Relaxed structures: LaGaOS2

In LaGaOS2, one O atom in 8 was replaced by P, Cl or As. All runs used one cell of 40 atoms, in which the atoms and the lattice relaxed.

LaGaOS2 (Pbcm), relaxed in r2SCAN:
{"group": "Pbcm", "cell": {"a": 5.79, "b": 11.511, "c": 5.574}, "sites": [["Ga", "4d", 0.4814, 0.6649, 0.75], ["La", "4d", 0.1502, 0.1075, 0.25], ["O", "4c", 0.376, 0.25, 0], ["S", "4d", 0.0998, 0.6548, 0.75], ["S", "4d", 0.3427, 0.5096, 0.25]]}

LaGaOS2 (Pbcm), relaxed in PBEsol:
{"group": "Pbcm", "cell": {"a": 5.737, "b": 11.369, "c": 5.504}, "sites": [["Ga", "4d", 0.4776, 0.6629, 0.75], ["La", "4d", 0.1502, 0.1077, 0.25], ["O", "4c", 0.3746, 0.25, 0], ["S", "4d", 0.0921, 0.6538, 0.75], ["S", "4d", 0.3426, 0.5133, 0.25]]}

LaGaOS2 (Pbcm), relaxed in r2SCAN+D3(BJ):
{"group": "Pbcm", "cell": {"a": 5.766, "b": 11.438, "c": 5.545}, "sites": [["Ga", "4d", 0.4805, 0.6643, 0.75], ["La", "4d", 0.1497, 0.1073, 0.25], ["O", "4c", 0.3763, 0.25, 0], ["S", "4d", 0.098, 0.6551, 0.75], ["S", "4d", 0.3431, 0.511, 0.25]]}

LaGaOS2 (Pbcm), relaxed in r2SCAN0:
{"group": "Pbcm", "cell": {"a": 5.772, "b": 11.478, "c": 5.549}, "sites": [["Ga", "4d", 0.4818, 0.6654, 0.75], ["La", "4d", 0.151, 0.1075, 0.25], ["O", "4c", 0.3774, 0.25, 0], ["S", "4d", 0.1004, 0.655, 0.75], ["S", "4d", 0.343, 0.5091, 0.25]]}

LaGaOS2 (Pbcm), relaxed in HSE06:
{"group": "Pbcm", "cell": {"a": 5.78, "b": 11.493, "c": 5.552}, "sites": [["Ga", "4d", 0.4809, 0.6646, 0.75], ["La", "4d", 0.151, 0.1078, 0.25], ["O", "4c", 0.3759, 0.25, 0], ["S", "4d", 0.0981, 0.6539, 0.75], ["S", "4d", 0.3427, 0.5101, 0.25]]}

P substituting for O in LaGaOS2 (Pbcm), 1 in 8, spin-polarized, relaxed in r2SCAN:
{"group": "C2", "cell": {"a": 11.56, "b": 11.513, "c": 11.567, "beta": 90.01}, "sites": [["Ga", "4c", 0.1205, 0.2373, 0.9191], ["Ga", "4c", 0.1255, 0.256, 0.4172], ["Ga", "4c", 0.1272, 0.7569, 0.417], ["Ga", "4c", 0.1459, 0.7467, 0.8995], ["La", "4c", 0.1192, 0.4273, 0.1445], ["La", "4c", 0.1207, 0.5745, 0.636], ["La", "4c", 0.1225, 0.0729, 0.6446], ["La", "4c", 0.1578, 0.9303, 0.155], ["O", "2a", 0, 0.3122, 0], ["O", "2b", 0, 0.186, 0.5], ["O", "2b", 0, 0.6885, 0.5], ["O", "4c", 0.2335, 0.3124, 0.0095], ["O", "4c", 0.2479, 0.185, 0.5024], ["P", "2a", 0, 0.8286, 0], ["S", "4c", 0.1146, 0.1697, 0.2416], ["S", "4c", 0.1189, 0.4491, 0.4053], ["S", "4c", 0.1234, 0.5536, 0.8994], ["S", "4c", 0.1236, 0.6752, 0.2416], ["S", "4c", 0.1242, 0.3263, 0.7429], ["S", "4c", 0.1275, 0.9486, 0.4098], ["S", "4c", 0.1305, 0.0461, 0.9059], ["S", "4c", 0.1449, 0.8245, 0.7218]]}

P substituting for O in LaGaOS2 (Pbcm), 1 in 8, spin-polarized, relaxed in PBEsol:
{"group": "C2", "cell": {"a": 11.408, "b": 11.407, "c": 11.423, "beta": 90.23}, "sites": [["Ga", "4c", 0.1206, 0.7651, 0.5836], ["Ga", "4c", 0.1265, 0.7418, 0.0845], ["Ga", "4c", 0.1274, 0.2418, 0.0851], ["Ga", "4c", 0.1432, 0.2549, 0.6001], ["La", "4c", 0.1198, 0.5733, 0.3564], ["La", "4c", 0.1209, 0.4256, 0.8637], ["La", "4c", 0.1219, 0.9276, 0.8557], ["La", "4c", 0.1597, 0.0689, 0.3442], ["O", "2a", 0, 0.3124, 0], ["O", "2a", 0, 0.8144, 0], ["O", "2b", 0, 0.6876, 0.5], ["O", "4c", 0.2345, 0.6877, 0.4926], ["O", "4c", 0.2477, 0.8164, 0.9969], ["P", "2b", 0, 0.1632, 0.5], ["S", "4c", 0.1147, 0.8303, 0.2618], ["S", "4c", 0.1198, 0.5467, 0.0962], ["S", "4c", 0.1208, 0.4498, 0.6004], ["S", "4c", 0.1228, 0.6736, 0.7614], ["S", "4c", 0.1239, 0.3244, 0.263], ["S", "4c", 0.1272, 0.0481, 0.0907], ["S", "4c", 0.13, 0.9588, 0.5947], ["S", "4c", 0.1458, 0.1764, 0.7811]]}

P substituting for O in LaGaOS2 (Pbcm), 1 in 8, spin-polarized, relaxed in r2SCAN+D3(BJ):
{"group": "C2", "cell": {"a": 11.482, "b": 11.466, "c": 11.5, "beta": 90.02}, "sites": [["Ga", "4c", 0.1204, 0.7633, 0.5818], ["Ga", "4c", 0.1257, 0.7431, 0.0832], ["Ga", "4c", 0.1269, 0.2425, 0.0834], ["Ga", "4c", 0.1468, 0.2544, 0.6012], ["La", "4c", 0.1192, 0.5718, 0.3559], ["La", "4c", 0.1213, 0.4259, 0.8637], ["La", "4c", 0.1226, 0.9271, 0.8553], ["La", "4c", 0.1563, 0.07, 0.345], ["O", "2a", 0, 0.3114, 0], ["O", "2a", 0, 0.8133, 0], ["O", "2b", 0, 0.6877, 0.5], ["O", "4c", 0.2337, 0.6877, 0.4912], ["O", "4c", 0.2479, 0.8147, 0.9974], ["P", "2b", 0, 0.174, 0.5], ["S", "4c", 0.1157, 0.8296, 0.2596], ["S", "4c", 0.1193, 0.5496, 0.0949], ["S", "4c", 0.1234, 0.4476, 0.5999], ["S", "4c", 0.1239, 0.3245, 0.2597], ["S", "4c", 0.124, 0.6738, 0.7586], ["S", "4c", 0.1274, 0.0504, 0.0899], ["S", "4c", 0.1294, 0.9552, 0.594], ["S", "4c", 0.1433, 0.1756, 0.7792]]}

P substituting for O in LaGaOS2 (Pbcm), 1 in 8, spin-polarized, relaxed in r2SCAN0:
{"group": "C2", "cell": {"a": 11.508, "b": 11.476, "c": 11.541, "beta": 90.02}, "sites": [["Ga", "4c", 0.1202, 0.2374, 0.9198], ["Ga", "4c", 0.1254, 0.2558, 0.4177], ["Ga", "4c", 0.127, 0.7569, 0.4178], ["Ga", "4c", 0.149, 0.7466, 0.8983], ["La", "4c", 0.1185, 0.428, 0.1444], ["La", "4c", 0.121, 0.5746, 0.6358], ["La", "4c", 0.1229, 0.0738, 0.6449], ["La", "4c", 0.1564, 0.9293, 0.1548], ["O", "2a", 0, 0.3122, 0], ["O", "2b", 0, 0.1869, 0.5], ["O", "2b", 0, 0.6891, 0.5], ["O", "4c", 0.233, 0.3122, 0.0098], ["O", "4c", 0.2479, 0.1859, 0.5023], ["P", "2a", 0, 0.8224, 0], ["S", "4c", 0.1155, 0.1701, 0.2421], ["S", "4c", 0.1188, 0.4488, 0.4054], ["S", "4c", 0.1239, 0.6753, 0.2425], ["S", "4c", 0.1243, 0.3262, 0.7436], ["S", "4c", 0.1245, 0.554, 0.8994], ["S", "4c", 0.1278, 0.9485, 0.4099], ["S", "4c", 0.1292, 0.0463, 0.9064], ["S", "4c", 0.1438, 0.825, 0.7218]]}

P substituting for O in LaGaOS2 (Pbcm), 1 in 8, spin-polarized, relaxed in HSE06:
{"group": "C2", "cell": {"a": 11.538, "b": 11.485, "c": 11.547, "beta": 90.1}, "sites": [["Ga", "4c", 0.1206, 0.7633, 0.5808], ["Ga", "4c", 0.1259, 0.7441, 0.0831], ["Ga", "4c", 0.1275, 0.2432, 0.0833], ["Ga", "4c", 0.1463, 0.2529, 0.6012], ["La", "4c", 0.1189, 0.5731, 0.3557], ["La", "4c", 0.12, 0.4253, 0.8647], ["La", "4c", 0.1218, 0.9268, 0.8555], ["La", "4c", 0.1595, 0.0697, 0.3449], ["O", "2a", 0, 0.3116, 0], ["O", "2a", 0, 0.8142, 0], ["O", "2b", 0, 0.6877, 0.5], ["O", "4c", 0.2333, 0.6874, 0.4906], ["O", "4c", 0.2477, 0.8155, 0.9973], ["P", "2b", 0, 0.1692, 0.5], ["S", "4c", 0.1135, 0.8308, 0.259], ["S", "4c", 0.1183, 0.5502, 0.0956], ["S", "4c", 0.1229, 0.4465, 0.6017], ["S", "4c", 0.123, 0.3245, 0.2593], ["S", "4c", 0.1242, 0.6738, 0.7575], ["S", "4c", 0.1277, 0.0508, 0.091], ["S", "4c", 0.1306, 0.9553, 0.5944], ["S", "4c", 0.1471, 0.1755, 0.7794]]}

Cl substituting for O in LaGaOS2 (Pbcm), 1 in 8, relaxed in r2SCAN:
{"group": "C2", "cell": {"a": 11.349, "b": 11.639, "c": 11.514, "beta": 90.94}, "sites": [["Cl", "2b", 0, 0.2134, 0.5], ["Ga", "4c", 0.1215, 0.7588, 0.5845], ["Ga", "4c", 0.1261, 0.2384, 0.0819], ["Ga", "4c", 0.1261, 0.7409, 0.083], ["Ga", "4c", 0.1833, 0.2684, 0.6216], ["La", "4c", 0.1152, 0.56, 0.3617], ["La", "4c", 0.1199, 0.4302, 0.8636], ["La", "4c", 0.1317, 0.9273, 0.8567], ["La", "4c", 0.1369, 0.0759, 0.351], ["O", "2a", 0, 0.3108, 0], ["O", "2a", 0, 0.8122, 0], ["O", "2b", 0, 0.683, 0.5], ["O", "4c", 0.2405, 0.686, 0.4954], ["O", "4c", 0.2495, 0.3108, 0.9989], ["S", "4c", 0.1122, 0.1685, 0.7704], ["S", "4c", 0.1197, 0.6755, 0.7613], ["S", "4c", 0.1238, 0.9494, 0.5938], ["S", "4c", 0.1242, 0.5506, 0.0979], ["S", "4c", 0.1286, 0.0477, 0.0937], ["S", "4c", 0.1297, 0.4527, 0.6029], ["S", "4c", 0.1323, 0.3269, 0.2557], ["S", "4c", 0.1356, 0.8223, 0.2646]]}

Cl substituting for O in LaGaOS2 (Pbcm), 1 in 8, relaxed in PBEsol:
{"group": "C2", "cell": {"a": 11.192, "b": 11.527, "c": 11.385, "beta": 90.89}, "sites": [["Cl", "2b", 0, 0.2157, 0.5], ["Ga", "4c", 0.1222, 0.7602, 0.5872], ["Ga", "4c", 0.1258, 0.2369, 0.0842], ["Ga", "4c", 0.1258, 0.7387, 0.0844], ["Ga", "4c", 0.1816, 0.2695, 0.6217], ["La", "4c", 0.1162, 0.5611, 0.3624], ["La", "4c", 0.1208, 0.4294, 0.8634], ["La", "4c", 0.1309, 0.9271, 0.8573], ["La", "4c", 0.1353, 0.0753, 0.3513], ["O", "2a", 0, 0.3123, 0], ["O", "2a", 0, 0.8138, 0], ["O", "2b", 0, 0.6829, 0.5], ["O", "4c", 0.2421, 0.6842, 0.4972], ["O", "4c", 0.2492, 0.3115, 0.9987], ["S", "4c", 0.1096, 0.1685, 0.7735], ["S", "4c", 0.1184, 0.6749, 0.7658], ["S", "4c", 0.1229, 0.9534, 0.5952], ["S", "4c", 0.1249, 0.5466, 0.0996], ["S", "4c", 0.1281, 0.044, 0.0949], ["S", "4c", 0.1288, 0.4564, 0.6036], ["S", "4c", 0.1344, 0.3272, 0.2597], ["S", "4c", 0.1349, 0.8227, 0.2673]]}

Cl substituting for O in LaGaOS2 (Pbcm), 1 in 8, relaxed in r2SCAN+D3(BJ):
{"group": "C2", "cell": {"a": 11.277, "b": 11.592, "c": 11.45, "beta": 90.93}, "sites": [["Cl", "2b", 0, 0.2145, 0.5], ["Ga", "4c", 0.1215, 0.7591, 0.5854], ["Ga", "4c", 0.126, 0.238, 0.0825], ["Ga", "4c", 0.1262, 0.7402, 0.0835], ["Ga", "4c", 0.1829, 0.2691, 0.6212], ["La", "4c", 0.116, 0.5601, 0.3615], ["La", "4c", 0.12, 0.4302, 0.8632], ["La", "4c", 0.131, 0.9272, 0.8567], ["La", "4c", 0.136, 0.0754, 0.3509], ["O", "2a", 0, 0.3106, 0], ["O", "2a", 0, 0.812, 0], ["O", "2b", 0, 0.6833, 0.5], ["O", "4c", 0.2411, 0.6862, 0.4962], ["O", "4c", 0.2495, 0.3107, 0.9989], ["S", "4c", 0.1127, 0.1688, 0.7712], ["S", "4c", 0.1199, 0.6755, 0.7628], ["S", "4c", 0.1235, 0.9503, 0.5937], ["S", "4c", 0.1245, 0.5496, 0.0978], ["S", "4c", 0.1281, 0.0468, 0.0937], ["S", "4c", 0.1295, 0.4536, 0.6025], ["S", "4c", 0.132, 0.3267, 0.257], ["S", "4c", 0.1346, 0.8223, 0.2657]]}

As substituting for O in LaGaOS2 (Pbcm), 1 in 8, spin-polarized, relaxed in r2SCAN:
{"group": "C2", "cell": {"a": 11.627, "b": 11.524, "c": 11.571, "beta": 90.04}, "sites": [["As", "2b", 0, 0.1706, 0.5], ["Ga", "4c", 0.1199, 0.7625, 0.5805], ["Ga", "4c", 0.1256, 0.7447, 0.0826], ["Ga", "4c", 0.1276, 0.2432, 0.0825], ["Ga", "4c", 0.1508, 0.2541, 0.6033], ["La", "4c", 0.1184, 0.5718, 0.3552], ["La", "4c", 0.1197, 0.4256, 0.8651], ["La", "4c", 0.1223, 0.9269, 0.855], ["La", "4c", 0.1617, 0.0692, 0.3428], ["O", "2a", 0, 0.3114, 0], ["O", "2a", 0, 0.8143, 0], ["O", "2b", 0, 0.6873, 0.5], ["O", "4c", 0.2316, 0.6872, 0.4893], ["O", "4c", 0.2475, 0.8154, 0.9972], ["S", "4c", 0.1139, 0.8306, 0.2585], ["S", "4c", 0.1181, 0.5514, 0.0947], ["S", "4c", 0.1231, 0.4464, 0.6017], ["S", "4c", 0.1235, 0.6741, 0.7573], ["S", "4c", 0.1236, 0.3244, 0.2578], ["S", "4c", 0.1279, 0.0517, 0.0893], ["S", "4c", 0.1324, 0.9531, 0.5937], ["S", "4c", 0.1471, 0.1759, 0.7804]]}

As substituting for O in LaGaOS2 (Pbcm), 1 in 8, spin-polarized, relaxed in PBEsol:
{"group": "C2", "cell": {"a": 11.479, "b": 11.417, "c": 11.423, "beta": 90.29}, "sites": [["As", "2b", 0, 0.1641, 0.5], ["Ga", "4c", 0.1199, 0.7647, 0.5833], ["Ga", "4c", 0.1267, 0.7425, 0.0845], ["Ga", "4c", 0.1279, 0.2419, 0.0845], ["Ga", "4c", 0.1493, 0.2561, 0.6034], ["La", "4c", 0.1189, 0.572, 0.356], ["La", "4c", 0.12, 0.4258, 0.865], ["La", "4c", 0.1216, 0.9273, 0.8554], ["La", "4c", 0.1639, 0.0688, 0.3421], ["O", "2a", 0, 0.3121, 0], ["O", "2a", 0, 0.8146, 0], ["O", "2b", 0, 0.6869, 0.5], ["O", "4c", 0.2325, 0.6872, 0.4916], ["O", "4c", 0.2473, 0.8169, 0.9965], ["S", "4c", 0.1137, 0.8306, 0.2623], ["S", "4c", 0.1188, 0.5471, 0.0962], ["S", "4c", 0.1202, 0.45, 0.6016], ["S", "4c", 0.1221, 0.674, 0.7618], ["S", "4c", 0.1237, 0.3237, 0.2625], ["S", "4c", 0.1276, 0.0483, 0.0898], ["S", "4c", 0.1322, 0.9579, 0.5941], ["S", "4c", 0.1487, 0.1766, 0.7836]]}

As substituting for O in LaGaOS2 (Pbcm), 1 in 8, spin-polarized, relaxed in r2SCAN+D3(BJ):
{"group": "C2", "cell": {"a": 11.542, "b": 11.477, "c": 11.506, "beta": 90.06}, "sites": [["As", "2b", 0, 0.174, 0.5], ["Ga", "4c", 0.1198, 0.763, 0.5815], ["Ga", "4c", 0.1258, 0.7437, 0.083], ["Ga", "4c", 0.1273, 0.2426, 0.083], ["Ga", "4c", 0.1521, 0.2552, 0.6043], ["La", "4c", 0.1183, 0.5708, 0.3556], ["La", "4c", 0.1206, 0.4262, 0.8648], ["La", "4c", 0.1227, 0.9269, 0.8549], ["La", "4c", 0.16, 0.0693, 0.343], ["O", "2a", 0, 0.3114, 0], ["O", "2a", 0, 0.8137, 0], ["O", "2b", 0, 0.6871, 0.5], ["O", "4c", 0.2318, 0.6873, 0.4899], ["O", "4c", 0.2476, 0.8152, 0.9971], ["S", "4c", 0.1152, 0.8297, 0.2597], ["S", "4c", 0.1186, 0.5501, 0.0948], ["S", "4c", 0.1231, 0.4476, 0.6009], ["S", "4c", 0.1232, 0.6741, 0.7587], ["S", "4c", 0.1243, 0.3243, 0.2591], ["S", "4c", 0.1278, 0.0506, 0.0892], ["S", "4c", 0.1309, 0.9544, 0.5935], ["S", "4c", 0.145, 0.1759, 0.7817]]}

As substituting for O in LaGaOS2 (Pbcm), 1 in 8, spin-polarized, relaxed in r2SCAN0:
{"group": "C2", "cell": {"a": 11.57, "b": 11.485, "c": 11.544, "beta": 90.02}, "sites": [["As", "2b", 0, 0.177, 0.5], ["Ga", "4c", 0.1197, 0.7622, 0.5799], ["Ga", "4c", 0.1256, 0.7448, 0.0821], ["Ga", "4c", 0.1274, 0.2432, 0.0817], ["Ga", "4c", 0.1535, 0.2543, 0.6043], ["La", "4c", 0.1178, 0.5713, 0.3554], ["La", "4c", 0.1201, 0.4256, 0.8652], ["La", "4c", 0.1227, 0.926, 0.8548], ["La", "4c", 0.1601, 0.07, 0.3432], ["O", "2a", 0, 0.3108, 0], ["O", "2a", 0, 0.8134, 0], ["O", "2b", 0, 0.6873, 0.5], ["O", "4c", 0.2311, 0.6875, 0.489], ["O", "4c", 0.2476, 0.8144, 0.9974], ["S", "4c", 0.1146, 0.83, 0.258], ["S", "4c", 0.118, 0.5517, 0.0946], ["S", "4c", 0.1238, 0.6741, 0.7566], ["S", "4c", 0.1239, 0.3243, 0.2568], ["S", "4c", 0.1242, 0.4461, 0.6017], ["S", "4c", 0.1282, 0.0518, 0.0893], ["S", "4c", 0.1309, 0.9528, 0.5933], ["S", "4c", 0.146, 0.1754, 0.7804]]}

As substituting for O in LaGaOS2 (Pbcm), 1 in 8, spin-polarized, relaxed in HSE06:
{"group": "C2", "cell": {"a": 11.612, "b": 11.496, "c": 11.548, "beta": 90.16}, "sites": [["As", "2b", 0, 0.1689, 0.5], ["Ga", "4c", 0.1199, 0.7629, 0.5804], ["Ga", "4c", 0.126, 0.7449, 0.0831], ["Ga", "4c", 0.1281, 0.2433, 0.0826], ["Ga", "4c", 0.1513, 0.2538, 0.6038], ["La", "4c", 0.1182, 0.572, 0.3554], ["La", "4c", 0.1187, 0.4256, 0.8657], ["La", "4c", 0.1216, 0.9266, 0.8552], ["La", "4c", 0.1634, 0.0694, 0.3426], ["O", "2a", 0, 0.3115, 0], ["O", "2a", 0, 0.8145, 0], ["O", "2b", 0, 0.6871, 0.5], ["O", "4c", 0.2313, 0.687, 0.4893], ["O", "4c", 0.2474, 0.8159, 0.997], ["S", "4c", 0.1123, 0.831, 0.2594], ["S", "4c", 0.1175, 0.5508, 0.0955], ["S", "4c", 0.1226, 0.4466, 0.6029], ["S", "4c", 0.1227, 0.3238, 0.2586], ["S", "4c", 0.1238, 0.6742, 0.7578], ["S", "4c", 0.1281, 0.0511, 0.0901], ["S", "4c", 0.1331, 0.9541, 0.5941], ["S", "4c", 0.1495, 0.176, 0.7816]]}
